MgScTi2N (P4/mmm)

The starting structure is a calculated one from the Alexandria database (agm001626067).

Structure relaxed by r2SCAN in our DFT code. Relaxed separately: the hybrid HSE06 (our DFT code).

Computing times, on virtual CPUs of a shared AMD EPYC server
Method | k-points | One run
r2SCAN (our DFT code) | 8×8×8 | 36 s on 1 CPU
r2SCAN+SOC (our DFT code) | 8×8×8 | 45 s on 1 CPU
MS-PBEl (VASP) | 8×8×8 | not given
HSE06 (our DFT code) | 7×7×7 | 38 s on 2 CPUs
PBEsol+DMFT (w2dynamics) | 12×12×12 | not given
One run is the wall time to compute the 5-atom cell from scratch, at fixed geometry with those k-points, plus any analysis of its bands, orbitals and charges, which differs between methods. DMFT's k-points and times are for primitive cells, which can have fewer atoms, and one run covers its bands and all the iterations of its loop.

The plasma energy is the unscreened one, from the bands' slopes on the Fermi surface, which was sampled on a fine grid of its own, and not on the k-mesh. It is not the plasmon's energy, which is shifted by transitions between bands. Among metals that have been measured, Drude fits to optical data mostly come within 10% of such values for simple and noble metals. They are up to about 40% lower for transition metals and their compounds, and lower still for strongly correlated ones. The mean over directions is a root mean square. The resistivity is only the part that phonons cause in a perfect, ordered crystal, by the Boltzmann equation with harmonic phonons and no thermal expansion. In tests, half of 74 compounds measured 1.1 to 2 times r2SCAN's value, or 1.2 to 2.1 times PBEsol's, in part from their defects. A quarter measured more, carbides often several times as much, and a few about a third less than was computed. The mean over directions is the inverse of the mean conductivity, and is near a polycrystal's value. HSE06 tends to make a metal's bands too wide and its moments too large, so a GGA is often nearer to measurement.

data_MgScTi2N
_symmetry_space_group_name_H-M 'P4/mmm'
_symmetry_Int_Tables_number 123
_cell_length_a 4.205
_cell_length_b 4.205
_cell_length_c 4.445
_cell_angle_alpha 90
_cell_angle_beta 90
_cell_angle_gamma 90
loop_
_atom_site_label
_atom_site_fract_x
_atom_site_fract_y
_atom_site_fract_z
N1 0 0 0.5
Mg1 0.5 0.5 0
Sc1 0 0 0
Ti1 0 0.5 0.5

At 0 K, r2SCAN finds no imaginary vibration in a supercell of 135 atoms.

Property | r2SCAN | HSE06
Formation energy (eV/atom) | −0.806 | −0.750
Volume per atom (Å³) | 15.72 | 15.51
Resistivity from phonons at 300 K (mean over directions), in μΩ cm | 30.2 | n/a
Drude plasma energy (mean over directions), in eV | 3.50 | n/a

It has no band gap in r2SCAN, and the states at the Fermi level are mainly Ti d. It has none in HSE06 either. Dynamical mean-field theory (PBEsol+DMFT in w2dynamics; U = 4.6 eV and J = 0.57 eV on Ti d; a static U of 6 eV on N p) describes the paramagnet at 600 K. Such results depend on U and J, and some true Mott insulators stay metals. The paramagnet is a Fermi liquid. It has a mass enhancement of 1.2 and no large unscreened d moment.